Computed properties of Ag2CuAsO4 (P1)

The starting structure is a calculated one from the Alexandria database (agm004763799).

How was it computed?
The geometry is from r2SCAN (our DFT code, 500 eV cutoff). Values from PBEsol (our DFT code), the machine-learned potential MACE-MPA-0 and the hybrid HSE06 (our DFT code) follow a separate relaxation.

Computing times, on virtual CPUs of a shared AMD EPYC server
Method | k-points | One run
r2SCAN (our DFT code) | 6×6×6 | 1.7 min on 1 CPU
r2SCAN (VASP) | 6×6×6 | not given
PBEsol (our DFT code) | 6×6×6 | 75 s on 1 CPU
OFR2 (VASP) | 6×6×6 | not given
r2SCAN+D4 (our DFT code) | 6×6×6 | 88 s on 1 CPU
HSE06 (our DFT code) | 3×3×3 | 57 s on 1 CPU
MACE-MPA-0 | n/a | under 1 s on 1 CPU
One run is the wall time to compute the 8-atom cell from scratch, at fixed geometry with those k-points, plus any analysis of its bands, orbitals and charges, which differs between methods. Semilocal runs correct the energies, forces and stresses of HSE06 (our DFT code) for a coarse k-mesh, and a single run's time leaves them out.

What does the calculation predict?
Property | r2SCAN | PBEsol | MACE-MPA-0 | HSE06
Formation energy (eV/atom) | −0.769 | −0.642 | −0.778 | −0.706
Bulk modulus (GPa) | n/a | 79 | 58 | n/a
Shear modulus (GPa) | n/a | 21 | 16 | n/a

What is known of its stability?
At 0 K, PBEsol finds no imaginary vibration at the zone centre.

Where are the atoms?
The crystal is triclinic (P1). Its primitive cell in extended XYZ format, in Å:
8
Lattice="-0.3949 -5.043 0.0419 -4.9983 -0.0274 0.0226 -2.2485 -2.2112 -4.2504" pbc="T T T"
O -6.481 -5.379 -3.075
O -3.189 -0.881 -1.547
O -3.748 -3.685 -3.117
O -1.998 -3.657 -0.948
Cu -3.296 -2.062 -0.062
As -2.722 -4.62 -2.147
Ag -2.243 -2.216 -4.237
Ag -5.308 -2.315 -1.937

As has 4 O at 1.69 to 1.72 Å.